Relaxed structures: Fe5CoPt4

In Fe5CoPt4, one Co atom in 4 was replaced by Ni or Pd. All runs used one cell of 40 atoms, in which the atoms and the lattice relaxed.

Ni substituting for Co in Fe5CoPt4 (Pmmm), 1 in 4, spin-polarized, relaxed in r2SCAN:
{"group": "Fmmm", "cell": {"a": 7.231, "b": 10.938, "c": 27.25}, "sites": [["Co", "4b", 0, 0, 0.5], ["Co", "8h", 0, 0.2471, 0], ["Fe", "16k", 0.25, 0.1249, 0.25], ["Fe", "32p", 0.2467, 0.1245, 0.4557], ["Fe", "32p", 0.2498, 0.1252, 0.1466], ["Ni", "4a", 0, 0, 0], ["Pt", "8i", 0, 0, 0.095], ["Pt", "8i", 0, 0, 0.1984], ["Pt", "8i", 0, 0, 0.3006], ["Pt", "8i", 0, 0, 0.4028], ["Pt", "16m", 0, 0.2495, 0.0966], ["Pt", "16m", 0, 0.2499, 0.1991]]}

Ni substituting for Co in Fe5CoPt4 (Pmmm), 1 in 4, spin-polarized, relaxed in PBEsol:
{"group": "Fmmm", "cell": {"a": 7.314, "b": 10.671, "c": 26.52}, "sites": [["Co", "4b", 0, 0, 0.5], ["Co", "8h", 0, 0.2497, 0], ["Fe", "16k", 0.25, 0.125, 0.25], ["Fe", "32p", 0.2491, 0.1253, 0.4552], ["Fe", "32p", 0.25, 0.1251, 0.3525], ["Ni", "4a", 0, 0, 0], ["Pt", "8i", 0, 0, 0.0958], ["Pt", "8i", 0, 0, 0.1988], ["Pt", "8i", 0, 0, 0.3008], ["Pt", "8i", 0, 0, 0.4037], ["Pt", "16m", 0, 0.2499, 0.0963], ["Pt", "16m", 0, 0.25, 0.1991]]}

Pd substituting for Co in Fe5CoPt4 (Pmmm), 1 in 4, spin-polarized, relaxed in r2SCAN:
{"group": "Fmmm", "cell": {"a": 7.254, "b": 10.958, "c": 27.342}, "sites": [["Co", "4b", 0, 0, 0.5], ["Co", "8h", 0, 0.2477, 0], ["Fe", "16k", 0.25, 0.1251, 0.25], ["Fe", "32p", 0.2414, 0.1263, 0.4547], ["Fe", "32p", 0.2497, 0.1255, 0.3524], ["Pd", "4a", 0, 0, 0], ["Pt", "8i", 0, 0, 0.0975], ["Pt", "8i", 0, 0, 0.1992], ["Pt", "8i", 0, 0, 0.3005], ["Pt", "8i", 0, 0, 0.4021], ["Pt", "16m", 0, 0.2487, 0.0973], ["Pt", "16m", 0, 0.2498, 0.1993]]}

Pd substituting for Co in Fe5CoPt4 (Pmmm), 1 in 4, spin-polarized, relaxed in PBEsol:
{"group": "Fmmm", "cell": {"a": 7.338, "b": 10.687, "c": 26.617}, "sites": [["Co", "4b", 0, 0, 0.5], ["Co", "8h", 0, 0.2482, 0.5], ["Fe", "16k", 0.25, 0.1251, 0.25], ["Fe", "32p", 0.2449, 0.1271, 0.4543], ["Fe", "32p", 0.2495, 0.1253, 0.352], ["Pd", "4a", 0, 0, 0], ["Pt", "8i", 0, 0, 0.0983], ["Pt", "8i", 0, 0, 0.1997], ["Pt", "8i", 0, 0, 0.3009], ["Pt", "8i", 0, 0, 0.4033], ["Pt", "16m", 0, 0.2493, 0.0968], ["Pt", "16m", 0, 0.2499, 0.1993]]}
